Relaxed structures: Cd4SSe3

Films of Cd4SSe3 with (010) faces were cut to different thicknesses. Each has the bulk's composition, and bare surfaces. Indices refer to the conventional cell of the ordered crystal (Cm). On the hexagonal axes of the simpler crystal in which S and Se aren't told apart, (010) is of the type {11-20}. The in-plane lattice was held at the bulk's, and all atoms relaxed.

The (010) surface of Cd4SSe3 (Cm), 4.3 Å film, relaxed in PBEsol:
16
Lattice="13.8907 -0.0004 0 -0.0002 7.3677 0 0 0 15.1284" pbc="T T F"
Se 0.991 1.219 6.172
Se 4.513 6.158 6.221
Se 11.352 6.16 6.269
S 7.943 1.194 6.54
Cd 13.767 6.466 7.11
Cd 3.351 0.891 7.152
Cd 10.264 0.889 7.296
Cd 6.83 6.493 7.285
Cd 13.776 2.808 7.843
Cd 3.319 4.573 7.832
Cd 6.821 2.783 8.018
Cd 10.296 4.575 7.976
S 0.997 4.878 8.588
Se 4.407 2.476 8.86
Se 11.459 2.474 8.907
Se 7.936 4.903 8.956

The (010) surface of Cd4SSe3 (Cm), 6.4 Å film, relaxed in PBEsol:
24
Lattice="13.8907 -0.0004 0 -0.0002 7.3677 0 0 0 17.2569" pbc="T T F"
Se 0.885 1.448 6.326
Se 11.351 5.932 6.31
Se 4.34 5.968 6.309
S 7.871 1.312 6.456
Cd 10.211 0.769 6.916
Cd 3.3 0.859 6.905
Cd 6.747 6.557 6.916
Cd 13.749 6.556 6.953
Cd 7.161 2.381 8.628
Se 11.384 2.386 8.628
Cd 0.199 2.532 8.628
Se 4.463 2.452 8.628
Se 7.914 4.936 8.628
Cd 10.6 4.933 8.628
S 0.957 5.006 8.628
Cd 3.557 4.982 8.628
Cd 10.211 0.769 10.34
Cd 6.747 6.557 10.341
Cd 13.749 6.556 10.304
Cd 3.3 0.859 10.352
S 7.871 1.312 10.801
Se 0.885 1.448 10.931
Se 11.351 5.932 10.947
Se 4.34 5.968 10.948

The (010) surface of Cd4SSe3 (Cm), 8.5 Å film, relaxed in PBEsol:
32
Lattice="13.8907 -0.0004 0 -0.0002 7.3677 0 0 0 19.3853" pbc="T T F"
Se 4.336 6.018 6.243
Se 0.879 1.364 6.272
Se 11.342 6.013 6.257
S 7.856 1.273 6.496
Cd 3.267 0.843 7.023
Cd 6.696 6.555 7.045
Cd 10.185 0.777 7.06
Cd 13.714 6.538 7.077
Cd 0.13 2.534 8.468
Cd 3.508 4.932 8.462
Cd 10.517 4.921 8.464
Cd 7.095 2.41 8.571
S 0.944 4.948 8.65
Se 4.428 2.449 8.698
Se 11.356 2.428 8.7
Se 7.877 4.938 8.711
Se 0.931 1.254 10.674
S 7.889 1.264 10.735
Se 4.411 6.113 10.685
Se 11.373 6.132 10.687
Cd 0.15 6.094 10.814
Cd 3.572 1.237 10.921
Cd 10.454 1.248 10.924
Cd 7.076 6.218 10.917
Cd 6.769 2.854 12.308
Cd 13.641 2.871 12.341
Cd 3.24 4.461 12.326
Cd 10.212 4.526 12.363
S 0.911 4.957 12.889
Se 4.397 2.329 13.129
Se 11.281 2.333 13.142
Se 7.825 5.048 13.113

The (010) surface of Cd4SSe3 (Cm), 10.6 Å film, relaxed in PBEsol:
40
Lattice="13.8907 -0.0004 0 -0.0002 7.3677 0 0 0 21.5137" pbc="T T F"
Se 0.839 1.391 6.315
Se 4.287 5.992 6.274
Se 11.331 5.97 6.286
S 7.824 1.285 6.502
Cd 10.153 0.747 6.992
Cd 3.238 0.843 6.979
Cd 6.661 6.563 6.992
Cd 13.693 6.548 7.082
Cd 0.117 2.532 8.548
Cd 10.516 4.929 8.535
Cd 3.496 4.955 8.542
Cd 7.099 2.384 8.628
Se 11.342 2.427 8.598
Se 4.434 2.473 8.605
Se 7.869 4.914 8.614
S 0.932 4.952 8.654
S 7.891 1.227 10.757
Cd 10.449 1.229 10.757
Se 0.909 1.285 10.757
Cd 3.549 1.262 10.757
Cd 0.13 6.114 10.757
Se 4.384 6.125 10.757
Se 11.364 6.106 10.757
Cd 7.046 6.191 10.757
Cd 7.099 2.384 12.885
Se 11.342 2.427 12.916
Se 4.434 2.473 12.909
Se 7.869 4.914 12.899
S 0.932 4.952 12.859
Cd 0.117 2.532 12.966
Cd 10.516 4.929 12.979
Cd 3.496 4.955 12.972
Cd 13.693 6.548 14.432
Cd 10.153 0.747 14.522
Cd 3.238 0.843 14.535
Cd 6.661 6.563 14.522
S 7.824 1.285 15.012
Se 0.839 1.391 15.198
Se 4.287 5.992 15.24
Se 11.331 5.97 15.228
